Relaxed structures: FeSbSe

In FeSbSe, one Fe atom in 12 was replaced by Mn or Co. All runs used one cell of 36 atoms, in which the atoms and the lattice relaxed.

Mn substituting for Fe in FeSbSe (P21/c), 1 in 12, spin-polarized, relaxed in r2SCAN (doubtful):
36
Lattice="6.2559 6.1403 0.1089 2.3919 -6.1496 -5.7961 -3.8847 6.1519 -5.9062" pbc="T T T"
Sb 0.457 2.226 -10.925
Fe -0.605 -0.023 -10.386
Fe 2.726 3.039 -9.93
Se 4.898 3.931 -9.653
Sb 1.635 5.319 -9.488
Sb -0.714 0.777 -7.997
Sb 5.496 0.839 -7.91
Se 2.167 8.35 -7.782
Se 2.257 2.223 -7.737
Mn -1.871 3.175 -7.595
Fe 4.424 3.109 -7.472
Fe 1.549 0.03 -7.014
Fe 1.522 6.179 -7.038
Se 3.709 -0.857 -6.773
Se 3.696 5.294 -6.756
Se -2.592 5.384 -6.81
Sb 0.449 -2.251 -6.575
Sb 0.517 3.921 -6.54
Sb 4.326 2.225 -5.039
Sb 4.31 8.368 -4.965
Se 1.074 0.835 -4.816
Se 1.066 6.988 -4.828
Se 7.339 0.829 -4.733
Fe 3.24 -0.042 -4.579
Fe 3.242 6.097 -4.551
Fe 0.346 3.033 -4.125
Se 2.504 -2.217 -3.958
Fe 6.584 3.024 -4.048
Se 2.529 3.907 -3.849
Sb -0.734 5.307 -3.677
Sb 5.522 5.289 -3.559
Sb 3.125 0.827 -2.136
Se -0.143 2.224 -1.94
Fe 2.036 3.099 -1.668
Fe 5.351 6.19 -1.165
Sb 4.295 3.916 -0.666

Mn substituting for Fe in FeSbSe (P21/c), 1 in 12, spin-polarized, relaxed in PBEsol (doubtful: the cells may differ in a second way, such as a distortion that only some of them made, so their differences needn't come from the stated change):
36
Lattice="6.173 6.0474 -0.0419 2.4807 -6.0395 -5.6549 -3.68 6.0426 -5.6191" pbc="T T T"
Sb 0.699 2.184 -10.585
Fe -0.414 -0.049 -10.142
Fe 2.945 2.969 -9.613
Se 5.06 3.875 -9.459
Sb 1.835 5.202 -9.174
Sb 5.622 0.855 -7.794
Sb -0.534 0.827 -7.738
Se 2.406 2.176 -7.505
Se 2.377 8.213 -7.504
Mn -1.692 3.071 -7.372
Fe 4.516 3.085 -7.355
Fe 1.704 0.057 -6.787
Fe 1.694 6.093 -6.782
Se 3.819 -0.841 -6.638
Se -2.344 5.211 -6.584
Se 3.811 5.192 -6.63
Sb 0.593 3.866 -6.36
Sb 0.596 -2.176 -6.343
Sb 4.384 2.186 -4.958
Sb 4.375 8.222 -4.972
Se 1.162 0.853 -4.681
Se 7.326 0.852 -4.715
Se 1.16 6.893 -4.681
Fe 3.278 -0.04 -4.538
Fe 3.273 5.986 -4.525
Fe 0.459 2.962 -3.958
Fe 6.638 2.976 -3.987
Se 2.584 -2.156 -3.826
Se 2.57 3.874 -3.807
Sb 5.521 5.211 -3.561
Sb -0.642 5.194 -3.523
Sb 3.137 0.852 -2.14
Se -0.082 2.173 -1.851
Fe 2.029 3.083 -1.702
Fe 5.388 6.105 -1.165
Sb 4.273 3.871 -0.73

Co substituting for Fe in FeSbSe (P21/c), 1 in 12, spin-polarized, relaxed in r2SCAN (doubtful):
36
Lattice="6.2469 6.1255 0.1059 2.3743 -6.1178 -5.7656 -3.8635 6.1236 -5.8819" pbc="T T T"
Sb 0.427 2.247 -10.868
Fe -0.64 -0.023 -10.403
Fe 2.713 3.028 -9.887
Se 4.882 3.915 -9.619
Sb 1.628 5.291 -9.427
Sb -0.741 0.846 -7.97
Sb 5.494 0.84 -7.89
Se 2.245 2.226 -7.702
Se 2.27 8.358 -7.725
Co -1.761 3.108 -7.434
Fe 4.41 3.112 -7.448
Fe 1.528 0.047 -6.998
Fe 1.534 6.169 -7.002
Se -2.525 5.29 -6.816
Se 3.698 -0.839 -6.721
Se 3.698 5.291 -6.732
Sb 0.434 -2.219 -6.569
Sb 0.472 3.906 -6.526
Sb 4.28 2.224 -5.032
Sb 4.316 8.35 -4.979
Se 1.059 0.843 -4.806
Se 1.06 6.969 -4.819
Se 7.287 0.844 -4.717
Fe 3.224 -0.039 -4.535
Fe 3.23 6.09 -4.545
Fe 0.341 3.024 -4.107
Fe 6.541 3.026 -4.074
Se 2.472 -2.235 -3.831
Se 2.509 3.904 -3.847
Sb -0.732 5.291 -3.652
Sb 5.5 5.288 -3.563
Sb 3.135 0.841 -2.117
Se -0.129 2.215 -1.93
Fe 2.044 3.1 -1.655
Fe 5.402 6.151 -1.135
Sb 4.335 3.885 -0.667

Co substituting for Fe in FeSbSe (P21/c), 1 in 12, spin-polarized, relaxed in PBEsol (doubtful: the cells may differ in a second way, such as a distortion that only some of them made, so their differences needn't come from the stated change):
36
Lattice="6.1651 6.0287 -0.0202 2.4627 -6.0261 -5.6596 -3.7006 6.0294 -5.6448" pbc="T T T"
Sb 0.652 2.182 -10.598
Fe -0.45 -0.046 -10.158
Fe 2.903 2.961 -9.632
Se 5.01 3.872 -9.473
Sb 1.794 5.187 -9.197
Sb -0.567 0.832 -7.762
Sb 5.591 0.843 -7.792
Se 2.373 2.167 -7.524
Se 2.369 8.199 -7.538
Fe 4.48 3.077 -7.372
Co -1.642 3.071 -7.285
Fe 1.673 0.061 -6.798
Fe 1.677 6.087 -6.801
Se 3.785 -0.847 -6.634
Se -2.366 5.2 -6.598
Se 3.784 5.182 -6.639
Sb 0.563 -2.17 -6.374
Sb 0.593 3.862 -6.348
Sb 4.348 2.169 -4.981
Sb 4.359 8.198 -4.939
Se 1.141 0.848 -4.684
Se 7.295 0.852 -4.712
Se 1.14 6.878 -4.692
Fe 3.249 -0.056 -4.523
Fe 3.253 5.976 -4.529
Fe 0.442 2.959 -3.965
Fe 6.58 2.957 -4.024
Se 2.538 -2.17 -3.81
Se 2.556 3.861 -3.806
Sb 5.502 5.184 -3.558
Sb -0.662 5.189 -3.53
Sb 3.137 0.85 -2.134
Se -0.09 2.163 -1.858
Fe 2.022 3.07 -1.694
Fe 5.381 6.077 -1.16
Sb 4.275 3.853 -0.719
